Computed properties of Ti2NbVO8 (Cmm2)

Ti2NbVO8 was derived from TiVO4 (P-421m; itself made from VO2 by substitution) by replacing 50% of the V by Nb in an ordered pattern.

Method
PBEsol: plane-wave DFT (VASP), gave the structure
SevenNet-l3i5: machine-learned potential, relaxed for itself
r2SCAN: meta-GGA DFT (VASP), at the PBEsol geometry

Computing times, on virtual CPUs of a shared server
Method | k-points | One run
PBEsol (VASP) | 7×7×5 | 3.6 min on 4 CPUs
r2SCAN (VASP) | 7×7×5 | 6 min on 8 CPUs
SevenNet-l3i5 | n/a | under 1 s on 1 CPU
One run is the wall time to compute the 12-atom cell from scratch, at fixed geometry with those k-points, plus any analysis of its bands, orbitals and charges, which differs between methods.

The density of states is a broadened average over interpolated bands, and can be 20% or more from the value at the Fermi level itself. PBEsol often misses the gap of magnetic compounds like this one. The spins were started parallel, and another order may lie lower.

Structure
The crystal is orthorhombic (Cmm2). Its primitive cell in extended XYZ format, in Å:
12
Lattice="4.6288 0.0116 0 0.0116 4.6288 0 0 0 5.9215" pbc="T T T"
O 3.718 1.409 3.687
O 0.923 3.231 3.687
O 1.416 0.904 5.188
O 3.225 3.736 5.188
O 3.711 1.402 0.749
O 0.929 3.238 0.749
O 1.402 0.918 2.214
O 3.238 3.722 2.214
Ti 2.314 0.006 3.647
Ti 0.006 2.314 2.232
Nb 0.006 2.314 5.209
V 2.314 0.006 0.765

Stability
At 0 K, SevenNet-l3i5 finds no imaginary vibration in a supercell of 48 atoms. Its PBEsol energy of mixing from TiVO4 and TiNbO4 in the P-421m structure is −22 meV/atom.

Properties
Property | Method and value
Formation energy (eV/atom) | PBEsol gives −2.868
Spin moment per atom (μB) | PBEsol gives 0.16, r2SCAN gives 0.17
Volume per atom (Å³) | PBEsol gives 10.57, SevenNet-l3i5 gives 11.18
Bulk modulus (GPa) | SevenNet-l3i5 gives 196
Density of states within 0.4 eV of E_F (states/eV per atom) | PBEsol gives 0.39, r2SCAN gives 0.32

It has no band gap in PBEsol, and the states at the Fermi level are mainly V d.